Computed properties of Ru2Ir3Ag (P4/mmm)

This crystal was built from Fe2Ni3Cu (P4/mmm) by replacing Cu by Ag, then replacing Fe by Ru, then replacing Ni by Ir.

How was it computed?
Our DFT code relaxed the cell in r2SCAN, with our DFT code's soft PAW datasets, plane waves to 500 eV, Gaussian smearing of 0.1 eV. A copy was also relaxed with the hybrid HSE06 (our DFT code), PBEsol (our DFT code) and the machine-learned potential MACE-MPA-0.

Computing times, on virtual CPUs of a shared AMD EPYC server
Method | k-points | One run
r2SCAN (our DFT code) | 15×15×4 | 57 s on 1 CPU
PBEsol (our DFT code) | 15×15×4 | 36 s on 1 CPU
MS2 (VASP) | 15×15×4 | not given
r2SCAN-L (VASP) | 15×15×4 | not given
HSE06 (our DFT code) | 12×12×3 | 28 s on 6 CPUs
MACE-MPA-0 | n/a | under 1 s on 1 CPU
One run is the wall time to compute the 6-atom cell from scratch, at fixed geometry with those k-points, plus any analysis of its bands, orbitals and charges, which differs between methods.

HSE06 tends to make a metal's bands too wide and its moments too large, so a GGA is often nearer to measurement. The density of states is a broadened average over interpolated bands, and can be 20% or more from the value at the Fermi level itself.

Where are the atoms?
Tetragonal, P4/mmm (No. 123), with a = 2.714 Å, c = 11.785 Å
Ru 2g (0, 0, 0.1641)
Ir 1c (1/2, 1/2, 0), 2h (1/2, 1/2, 0.3152)
Ag 1b (0, 0, 1/2)

What does the calculation predict?
Formation energy (eV/atom): r2SCAN gives 0.104, HSE06 gives 0.128, PBEsol gives 0.103, MACE-MPA-0 gives 0.096
Volume per atom (Å³): r2SCAN gives 14.47, HSE06 gives 14.27, PBEsol gives 14.23, MACE-MPA-0 gives 14.76
Bulk modulus (GPa): HSE06 gives 281, PBEsol gives 292, MACE-MPA-0 gives 255
Density of states at E_F (states/eV per atom): r2SCAN gives 0.80, HSE06 gives 0.61, PBEsol gives 0.82
Shear modulus (GPa): HSE06 gives 160, PBEsol gives 159, MACE-MPA-0 gives 123
Debye temperature from elasticity (K): HSE06 gives 416, PBEsol gives 415, MACE-MPA-0 gives 369

It has no band gap in r2SCAN, and the states at the Fermi level are mainly Ir d and Ru d. It has none in HSE06 either.

What is known of its stability?
At 0 K, r2SCAN finds no imaginary vibration at the zone centre. In r2SCAN it is unstable against its elements.